Relaxed structures: La2Ru2Al

Films of La2Ru2Al with (100) faces were cut to different thicknesses. Each has the bulk's composition, and bare surfaces. Indices refer to the conventional cell of the ordered crystal (Immm). The in-plane lattice was held at the bulk's, and all atoms relaxed.

La2Ru2Al (Immm), relaxed in PBEsol:
{"group": "Immm", "cell": {"a": 4.003, "b": 6.029, "c": 8.76}, "sites": [["Al", "2b", 0, 0.5, 0.5], ["La", "4i", 0, 0, 0.3016], ["Ru", "4g", 0, 0.2563, 0]]}

The (100) surface of La2Ru2Al (Immm), 4.0 Å film, relaxed in r2SCAN:
10
Lattice="8.909 0 0 0 6.137 0 0 0 15.0016" pbc="T T F"
Al 0 0 6.078
La 2.25 3.069 6.38
La 6.659 3.069 6.38
Ru 4.455 1.3 7.394
Ru 4.455 4.837 7.394
Ru 0 1.768 7.607
Ru 0 4.369 7.607
La 2.205 0 8.621
La 6.704 0 8.621
Al 4.455 3.069 8.924

The (100) surface of La2Ru2Al (Immm), 4.0 Å film, relaxed in PBEsol:
10
Lattice="8.76 0 0 0 6.0287 0 0 0 15.0016" pbc="T T F"
Al 0 0 6.031
La 2.259 3.014 6.391
La 6.501 3.014 6.391
Ru 4.38 1.307 7.361
Ru 4.38 4.721 7.361
Ru 0 1.707 7.641
Ru 0 4.322 7.641
La 2.121 0 8.611
La 6.639 0 8.611
Al 4.38 3.014 8.97

The (100) surface of La2Ru2Al (Immm), 6.0 Å film, relaxed in r2SCAN:
15
Lattice="8.909 0 0 0 6.137 0 0 0 17.0031" pbc="T T F"
La 2.269 3.069 6.181
La 6.64 3.069 6.181
Ru 4.455 1.598 6.517
Ru 4.455 4.539 6.517
Al 0 0 6.911
La 2.805 0 8.502
La 6.104 0 8.502
Ru 0 1.84 8.502
Al 4.455 3.069 8.502
Ru 0 4.297 8.502
Al 0 0 10.092
Ru 4.455 1.598 10.486
Ru 4.455 4.539 10.486
La 2.269 3.069 10.822
La 6.64 3.069 10.822

The (100) surface of La2Ru2Al (Immm), 6.0 Å film, relaxed in PBEsol:
15
Lattice="8.76 0 0 0 6.0287 0 0 0 17.0031" pbc="T T F"
La 2.175 3.014 6.232
La 6.585 3.014 6.232
Ru 4.38 1.54 6.52
Ru 4.38 4.489 6.52
Al 0 0 6.824
La 2.745 0 8.502
La 6.015 0 8.502
Ru 0 1.788 8.502
Al 4.38 3.014 8.502
Ru 0 4.241 8.502
Al 0 0 10.18
Ru 4.38 1.54 10.484
Ru 4.38 4.489 10.484
La 2.175 3.014 10.771
La 6.585 3.014 10.771

The (100) surface of La2Ru2Al (Immm), 8.0 Å film, relaxed in r2SCAN:
20
Lattice="8.909 0 0 0 6.137 0 0 0 19.0047" pbc="T T F"
Al 0 0 6.432
La 2.156 3.069 6.358
La 6.753 3.069 6.358
Ru 4.455 1.59 6.93
Ru 4.455 4.547 6.93
Ru 0 1.705 8.12
Ru 0 4.432 8.12
La 2.719 0 8.443
La 6.19 0 8.443
Al 4.455 3.069 8.939
Al 0 0 10.066
La 1.736 3.069 10.562
La 7.173 3.069 10.562
Ru 4.455 1.363 10.885
Ru 4.455 4.774 10.885
Ru 0 1.479 12.075
Ru 0 4.658 12.075
La 2.298 0 12.646
La 6.611 0 12.646
Al 4.455 3.069 12.573

The (100) surface of La2Ru2Al (Immm), 8.0 Å film, relaxed in PBEsol:
20
Lattice="8.76 0 0 0 6.0287 0 0 0 19.0047" pbc="T T F"
Al 0 0 6.417
La 2.1 3.014 6.372
La 6.66 3.014 6.372
Ru 4.38 1.54 6.889
Ru 4.38 4.489 6.889
Ru 0 1.667 8.154
Ru 0 4.362 8.154
La 2.66 0 8.463
La 6.1 0 8.463
Al 4.38 3.014 8.889
Al 0 0 10.116
La 1.72 3.014 10.542
La 7.04 3.014 10.542
Ru 4.38 1.347 10.851
Ru 4.38 4.681 10.851
Ru 0 1.475 12.116
Ru 0 4.554 12.116
La 2.28 0 12.633
La 6.48 0 12.633
Al 4.38 3.014 12.587
